Ag4Hg2Sn2SOTe6 (Cm)

Ag4Hg2Sn2SOTe6 was derived from Ag2HgSnSTe3 (Cm) by replacing 50% of the S by O in an ordered pattern.

Method
The geometry is from r2SCAN (VASP, 520 eV cutoff) under symmetry constraints. Single-point runs followed with the hybrid HSE06 (VASP). Values from PBEsol (VASP) follow a separate relaxation.

Computing times, on virtual CPUs of a shared AMD EPYC server
Method | k-points | One run
r2SCAN (VASP) | 5×5×4 | not given
r2SCAN (GPAW) | 5×5×4 | 85 min on 8 CPUs
PBEsol (VASP) | 5×5×4 | not given
SCAN+rVV10 (VASP) | 5×5×4 | not given
HSE06 (VASP) | 3×3×2 | not given
One run is the wall time to compute the 16-atom cell from scratch, at fixed geometry with those k-points, plus any analysis of its bands, orbitals and charges, which differs between methods.

Spin-orbit coupling is left out of the properties listed below, though the crystal holds Hg and Te. The formation energy's elemental references include the S8 molecule.

Structure
The crystal is monoclinic (Cm). Its primitive cell in fractional coordinates:
a, b, c = 7.606, 7.606, 8.905 Å; α, β, γ = 90.88°, 90.88°, 71.65°
O 0.1224 0.1224 0.0416
S 0.6161 0.6161 0.4913
Ag 0.2679 0.7095 0.5136
Ag 0.8117 0.2212 0.0217
Ag 0.7095 0.2679 0.5136
Ag 0.2212 0.8117 0.0217
Sn 0.2224 0.2224 0.215
Sn 0.7263 0.7263 0.7201
Te 0.0944 0.0944 0.4744
Te 0.5909 0.5909 0.9711
Te 0.6313 0.1078 0.7687
Te 0.123 0.6075 0.2478
Te 0.1078 0.6313 0.7687
Te 0.6075 0.123 0.2478
Hg 0.2587 0.2587 0.6898
Hg 0.7345 0.7345 0.2256

Properties
Method | Band gap (eV) | Formation energy (eV/atom) | Volume per atom (Å³)
r2SCAN | 0.22 | −0.225 | 30.56
HSE06 | 0.63 | n/a | n/a
PBEsol | 0.02 | −0.149 | 29.46

The r2SCAN gap is so narrow that the bands may be crossed or inverted.

Stability
At 0 K, the machine-learned potential SevenNet-0 finds no imaginary vibration at the zone centre.